Relaxed structures: Ca2CuO3

In Ca2CuO3, one O atom in 15 (next to 1 Cu) was replaced by As or Br. All runs used one cell of 30 atoms, in which the atoms and the lattice relaxed.

As substituting for O (next to 1 Cu) in Ca2CuO3 (Immm), 1 in 15, relaxed in r2SCAN:
30
Lattice="-6.6506 3.808 0 5.0144 1.9493 -6.1673 -5.0144 -1.9493 -6.1673" pbc="T T T"
Ca -1.777 1.755 -10.477
Ca -4.993 1.895 -10.509
O -0.027 0.021 -10.394
O -4.993 1.895 -8.292
O 1.708 1.907 -8.112
Ca -3.276 3.787 -8.053
Ca -3.335 -0.046 -7.983
Ca -0.001 0.028 -7.983
O -1.729 1.84 -8.043
O -8.258 1.95 -8.043
Cu -4.993 1.895 -6.376
O -5.012 -0.005 -6.26
O -4.974 3.794 -6.26
O -8.295 -0.056 -6.172
Cu 1.741 1.9 -6.206
O -1.691 3.846 -6.172
O -1.668 -0.009 -6.077
Cu -8.265 1.878 -6.119
Cu -1.722 1.912 -6.119
Ca -3.3 -0.267 -4.325
Ca -0.036 0.249 -4.325
Ca -3.195 3.984 -4.309
O -8.455 1.775 -4.207
As -4.993 1.895 -4.165
O 1.706 1.91 -4.227
O -1.532 2.015 -4.207
O -0.029 0.024 -1.945
Ca -1.696 1.952 -1.885
Ca -4.993 1.895 -1.567
Cu -0.063 0.031 -0.039

As substituting for O (next to 1 Cu) in Ca2CuO3 (Immm), 1 in 15, relaxed in PBEsol:
30
Lattice="-6.6015 3.8014 0 4.9775 1.9461 -6.1167 -4.9775 -1.9461 -6.1167" pbc="T T T"
Ca -1.761 1.743 -10.394
Ca -4.956 1.892 -10.428
O -0.026 0.018 -10.3
O -4.956 1.892 -8.235
O 1.684 1.898 -8.057
O -1.712 1.84 -7.991
O -8.201 1.943 -7.991
Ca -3.249 3.776 -7.985
Ca -3.309 -0.049 -7.914
Ca -0.002 0.031 -7.914
Cu -4.956 1.892 -6.333
O -4.976 -0.009 -6.183
Cu 1.731 1.898 -6.156
O -4.936 3.792 -6.183
O -8.23 -0.057 -6.121
Cu -8.193 1.876 -6.072
Cu -1.72 1.908 -6.072
O -1.683 3.84 -6.121
O -1.656 -0.009 -6.037
Ca -3.275 -0.278 -4.293
Ca -0.036 0.26 -4.293
Ca -3.175 3.987 -4.277
O -8.381 1.778 -4.165
O 1.692 1.91 -4.184
O -1.532 2.005 -4.165
As -4.956 1.892 -4.13
O -0.018 0.029 -1.94
Ca -1.686 1.953 -1.869
Ca -4.956 1.892 -1.542
Cu -0.064 0.03 -0.04

As substituting for O (next to 1 Cu) in Ca2CuO3 (Immm), 1 in 15, relaxed in HSE06:
30
Lattice="-6.6678 3.8103 0 5.0325 1.9594 -6.1797 -5.0325 -1.9594 -6.1797" pbc="T T T"
Ca -1.779 1.756 -10.494
Ca -5.007 1.894 -10.523
O -0.039 0.013 -10.419
O -5.007 1.894 -8.322
O 1.723 1.924 -8.126
Ca -3.29 3.801 -8.073
Ca -3.352 -0.043 -7.997
Ca 0.006 0.021 -7.997
O -1.737 1.841 -8.036
O -8.278 1.948 -8.036
Cu -5.007 1.894 -6.394
O -5.032 0.031 -6.294
O -4.983 3.758 -6.294
O -8.328 -0.037 -6.189
Cu 1.749 1.913 -6.215
O -1.687 3.826 -6.189
O -1.673 -0.011 -6.064
Cu -8.298 1.873 -6.124
Cu -1.716 1.915 -6.124
Ca -3.325 -0.278 -4.323
Ca -0.021 0.257 -4.323
Ca -3.203 3.992 -4.314
O -8.499 1.753 -4.228
As -5.007 1.894 -4.181
O 1.725 1.924 -4.239
O -1.516 2.035 -4.228
O -0.037 0.014 -1.946
Ca -1.692 1.947 -1.894
Ca -5.007 1.894 -1.588
Cu -0.063 0.025 -0.036

Br substituting for O (next to 1 Cu) in Ca2CuO3 (Immm), 1 in 15, relaxed in r2SCAN:
30
Lattice="-6.5733 3.8379 0 4.9443 1.9435 -6.2049 -4.9443 -1.9435 -6.2049" pbc="T T T"
O -3.249 1.885 -12.374
Ca -4.933 1.914 -10.564
Ca -1.774 1.729 -10.541
O -0.02 0.046 -10.42
O -4.933 1.914 -8.36
O 1.665 1.936 -8.218
O -8.19 1.927 -8.149
O -1.676 1.901 -8.149
Ca -3.241 3.843 -8.084
Ca -3.292 -0.066 -8.016
Ca -0.001 0.056 -8.016
Cu -4.933 1.914 -6.471
O -4.952 -0.012 -6.282
O -4.914 3.84 -6.282
O -1.646 -0.005 -6.164
Cu -8.147 1.898 -6.183
Cu -1.719 1.93 -6.183
Cu 1.703 1.9 -6.241
O -1.672 3.887 -6.169
Ca -3.217 -0.281 -4.372
Ca -0.075 0.271 -4.372
Ca -3.148 4.043 -4.336
O -8.242 1.844 -4.225
O 1.672 1.888 -4.215
O -1.624 1.984 -4.225
Br -4.933 1.914 -4.121
O -0.013 -0.003 -2.013
Ca -1.68 1.928 -1.879
Ca -4.933 1.914 -1.489
Cu -0.051 0.034 -0.036

Br substituting for O (next to 1 Cu) in Ca2CuO3 (Immm), 1 in 15, relaxed in PBEsol:
30
Lattice="-6.536 3.829 0 4.9168 1.9399 -6.1485 -4.9168 -1.9399 -6.1485" pbc="T T T"
O -3.229 1.882 -12.26
Ca -4.905 1.909 -10.471
Ca -1.758 1.724 -10.446
O -0.021 0.044 -10.324
O -4.905 1.909 -8.285
O -8.144 1.921 -8.08
O -1.666 1.898 -8.08
O 1.653 1.933 -8.147
Ca -3.221 3.833 -8.01
Ca -3.273 -0.068 -7.941
Ca -0.001 0.058 -7.941
Cu -4.905 1.909 -6.408
O -4.924 -0.014 -6.219
Cu 1.697 1.898 -6.184
O -4.885 3.832 -6.219
O -1.637 -0.005 -6.111
Cu -8.098 1.893 -6.128
Cu -1.712 1.926 -6.128
O -1.664 3.877 -6.111
Ca -3.203 -0.283 -4.334
Ca -0.071 0.273 -4.334
Ca -3.135 4.035 -4.297
O -8.196 1.839 -4.183
O 1.664 1.886 -4.175
O -1.614 1.98 -4.183
Br -4.905 1.909 -4.088
O -0.01 -0.004 -1.998
Ca -1.672 1.926 -1.862
Ca -4.905 1.909 -1.473
Cu -0.054 0.032 -0.035

Br substituting for O (next to 1 Cu) in Ca2CuO3 (Immm), 1 in 15, relaxed in HSE06:
30
Lattice="-6.5821 3.8496 0 4.9572 1.9602 -6.2066 -4.9572 -1.9602 -6.2066" pbc="T T T"
O -3.255 1.885 -12.386
Ca -4.941 1.918 -10.563
Ca -1.777 1.734 -10.541
O -0.029 0.039 -10.429
O -4.941 1.918 -8.373
O 1.668 1.954 -8.22
O -8.205 1.93 -8.142
O -1.676 1.906 -8.142
Ca -3.248 3.85 -8.088
Ca -3.299 -0.065 -8.012
Ca -0.001 0.051 -8.012
Cu -4.941 1.918 -6.477
O -4.958 -0.034 -6.279
O -4.923 3.87 -6.279
O -1.65 -0.007 -6.15
Cu -8.165 1.894 -6.18
Cu -1.716 1.941 -6.18
Cu 1.706 1.917 -6.246
O -1.67 3.91 -6.179
Ca -3.232 -0.301 -4.37
Ca -0.067 0.287 -4.37
Ca -3.147 4.062 -4.334
O -8.275 1.827 -4.229
O 1.686 1.907 -4.222
O -1.606 2.008 -4.229
Br -4.941 1.918 -4.133
O -6.592 3.842 -2.013
Ca -1.676 1.945 -1.882
Ca -4.941 1.918 -1.497
Cu -0.049 0.029 -0.039
